Relaxed structures: W5Ag3

Films of W5Ag3 with (100) faces were cut to different thicknesses. Each has the bulk's composition, and bare surfaces. The in-plane lattice was held at the bulk's, and all atoms relaxed.

W5Ag3 (Immm), relaxed in r2SCAN+SOC:
{"group": "Immm", "cell": {"a": 3.304, "b": 4.575, "c": 17.174}, "sites": [["Ag", "2c", 0, 0, 0.5], ["Ag", "4j", 0, 0.5, 0.1256], ["W", "2a", 0, 0, 0], ["W", "4i", 0, 0, 0.2418], ["W", "4j", 0, 0.5, 0.3771]]}

The (100) surface of W5Ag3 (Immm), 5.0 Å film, relaxed in r2SCAN (doubtful: the cell's symmetry or starting geometry may have kept it from a lower structure):
24
Lattice="17.1463 0 0 0 4.5724 0 0 0 16.3262" pbc="T T F"
Ag 0 2.286 5.955
Ag 6.631 0 6.243
Ag 10.515 0 6.243
W 8.573 2.286 6.677
W 2.388 0 6.903
W 14.759 0 6.903
W 4.041 2.286 6.934
W 13.105 2.286 6.934
W 0 0 8.163
W 4.644 0 8.163
Ag 8.573 0 8.163
W 12.503 0 8.163
Ag 1.52 2.286 8.163
W 6.623 2.286 8.163
W 10.524 2.286 8.163
Ag 15.627 2.286 8.163
W 2.388 0 9.423
W 14.759 0 9.423
W 4.041 2.286 9.392
W 13.105 2.286 9.392
W 8.573 2.286 9.649
Ag 6.631 0 10.083
Ag 10.515 0 10.083
Ag 0 2.286 10.371

The (100) surface of W5Ag3 (Immm), 5.0 Å film, relaxed in PBEsol (doubtful: the cell's symmetry or starting geometry may have kept it from a lower structure):
24
Lattice="16.9707 0 0 0 4.514 0 0 0 16.3262" pbc="T T F"
Ag 0 2.257 5.984
Ag 6.54 0 6.268
Ag 10.431 0 6.268
W 8.485 2.257 6.674
W 2.325 0 6.866
W 14.645 0 6.866
W 3.997 2.257 6.918
W 12.974 2.257 6.918
W 0 0 8.163
W 4.553 0 8.163
Ag 8.485 0 8.163
W 12.418 0 8.163
Ag 1.526 2.257 8.163
W 6.529 2.257 8.163
W 10.442 2.257 8.163
Ag 15.444 2.257 8.163
W 3.997 2.257 9.409
W 12.974 2.257 9.409
W 2.325 0 9.46
W 14.645 0 9.46
W 8.485 2.257 9.652
Ag 6.54 0 10.058
Ag 10.431 0 10.058
Ag 0 2.257 10.342

The (100) surface of W5Ag3 (Immm), 6.7 Å film, relaxed in r2SCAN (doubtful: the cells may differ in a second way, such as a distortion that only some of them made, so their differences needn't come from the stated change):
32
Lattice="17.1463 0 0 0 4.5724 0 0 0 17.9893" pbc="T T F"
Ag 0 2.286 4.859
Ag 2.13 2.286 6.46
Ag 15.017 2.286 6.46
W 4.055 0 6.838
W 13.091 0 6.838
W 0 0 6.888
Ag 7.158 0 7.097
Ag 9.989 0 7.097
W 5.439 2.286 7.149
W 11.707 2.286 7.149
W 8.573 2.286 7.906
Ag 0 2.286 8.368
W 2.047 0 8.508
W 15.099 0 8.508
W 3.518 2.286 8.852
W 13.628 2.286 8.852
W 5.055 0 9.137
W 12.091 0 9.137
W 6.526 2.286 9.481
W 10.62 2.286 9.481
Ag 8.573 0 9.621
W 0 0 10.083
W 3.134 0 10.84
W 14.012 0 10.84
Ag 1.415 2.286 10.892
Ag 15.731 2.286 10.892
W 8.573 2.286 11.101
W 4.518 2.286 11.152
W 12.629 2.286 11.152
Ag 6.443 0 11.53
Ag 10.703 0 11.53
Ag 8.573 0 13.13

The (100) surface of W5Ag3 (Immm), 6.7 Å film, relaxed in PBEsol (doubtful: the cells may differ in a second way, such as a distortion that only some of them made, so their differences needn't come from the stated change):
32
Lattice="16.9707 0 0 0 4.514 0 0 0 17.9893" pbc="T T F"
Ag 0 2.257 4.874
Ag 2.112 2.257 6.474
Ag 14.859 2.257 6.474
W 0 0 6.838
W 4.018 0 6.83
W 12.952 0 6.83
Ag 7.087 0 7.092
Ag 9.883 0 7.092
W 5.402 2.257 7.156
W 11.569 2.257 7.156
W 8.485 2.257 7.905
Ag 0 2.257 8.369
W 2.013 0 8.489
W 14.958 0 8.489
W 3.477 2.257 8.857
W 13.493 2.257 8.857
W 5.008 0 9.133
W 11.963 0 9.133
W 6.473 2.257 9.5
W 10.498 2.257 9.5
Ag 8.485 0 9.62
W 0 0 10.084
W 3.084 0 10.834
W 13.887 0 10.834
Ag 1.398 2.257 10.897
Ag 15.573 2.257 10.897
W 4.467 2.257 11.159
W 8.485 2.257 11.151
W 12.504 2.257 11.159
Ag 6.374 0 11.516
Ag 10.597 0 11.516
Ag 8.485 0 13.115

The (100) surface of W5Ag3 (Immm), 8.3 Å film, relaxed in r2SCAN+SOC:
40
Lattice="17.1738 0 0 0 4.5749 0 0 0 19.6524" pbc="T T F"
Ag 0 2.287 6.259
Ag 6.49 0 6.422
Ag 10.684 0 6.422
W 2.097 0 6.708
W 15.077 0 6.708
W 8.587 2.287 6.687
W 4.448 2.287 6.813
W 12.726 2.287 6.813
W 4.191 0 8.112
W 12.983 0 8.112
Ag 1.999 2.287 8.108
Ag 15.175 2.287 8.108
W 0 0 8.162
Ag 8.587 0 8.161
W 6.526 2.287 8.188
W 10.648 2.287 8.188
W 2.211 0 9.826
Ag 6.412 0 9.826
Ag 10.762 0 9.826
W 14.963 0 9.826
Ag 0 2.287 9.826
W 4.27 2.287 9.826
W 8.587 2.287 9.826
W 12.904 2.287 9.826
W 0 0 11.49
W 4.191 0 11.54
Ag 8.587 0 11.491
W 12.983 0 11.54
Ag 1.999 2.287 11.545
W 6.526 2.287 11.465
W 10.648 2.287 11.465
Ag 15.175 2.287 11.545
W 4.448 2.287 12.84
W 12.726 2.287 12.84
W 2.097 0 12.945
W 15.077 0 12.945
W 8.587 2.287 12.965
Ag 6.49 0 13.23
Ag 10.684 0 13.23
Ag 0 2.287 13.393
